Computed properties of BiPb2NbO6 (Amm2)

This crystal was built from LaPb2NbO6 (Amm2; itself made from PbZrO3 by substitution) by replacing La by Bi.

How was it computed?
PBEsol: plane-wave DFT (VASP), gave the structure
HSE06@PBE: hybrid DFT (GPAW), at the PBEsol geometry
MACE-MPA-0: machine-learned potential, relaxed for itself

Computing times, on virtual CPUs of a shared server
Method | k-points | One run
PBEsol (VASP) | 3×5×5 | not given
r2SCAN (GPAW) | 3×5×5 | 8 min on 4 CPUs
HSE06@PBE (GPAW) | 2×3×3 | 2.5 min on 4 CPUs
MACE-MPA-0 | n/a | under 1 s on 1 CPU
One run is the wall time to compute the 10-atom cell from scratch, at fixed geometry with those k-points, plus any analysis of its bands, orbitals and charges, which differs between methods.

A machine-learned potential finds that this structure, once disturbed, distorts and gains at least 19 meV per atom. The HSE06@PBE k-mesh misses a band edge, which was reached by a step of 0.70 eV along the PBEsol bands. Spin-orbit coupling is left out of the properties listed below, though the crystal holds Bi and Pb. In PBEsol, the valence edge lies off the points of symmetry and was only roughly located, which at times puts the hole mass 10% or more off.

What does the calculation predict?
Band gap (eV): PBEsol gives 1.54, HSE06@PBE gives 2.45
Formation energy (eV/atom): PBEsol gives −1.710, MACE-MPA-0 gives −1.772
Volume per atom (Å³): PBEsol gives 16.78, MACE-MPA-0 gives 17.61
Harmonic-mean electron mass (m_e): PBEsol gives 0.545
Harmonic-mean hole mass (m_e): PBEsol gives 0.61

In PBEsol the gap is indirect; the valence edge is mainly O p and Bi s.

What is known of its stability?
At 0 K, MACE-MPA-0 finds almost no stiffness against one strain.

Where are the atoms?
The crystal is orthorhombic (Amm2). Its primitive cell in extended XYZ format, in Å:
10
Lattice="8.0204 0 0 0 3.1646 3.3049 0 -3.1646 3.3049" pbc="T T T"
O 0 -1.473 2.035
O 0 1.473 2.035
O 6.26 0 3.863
O 4.01 -1.843 2.009
O 4.01 1.843 2.009
O 1.76 0 3.863
Nb 0 0 3.122
Bi 4.01 0 3.299
Pb 5.88 0 6.114
Pb 2.14 0 6.114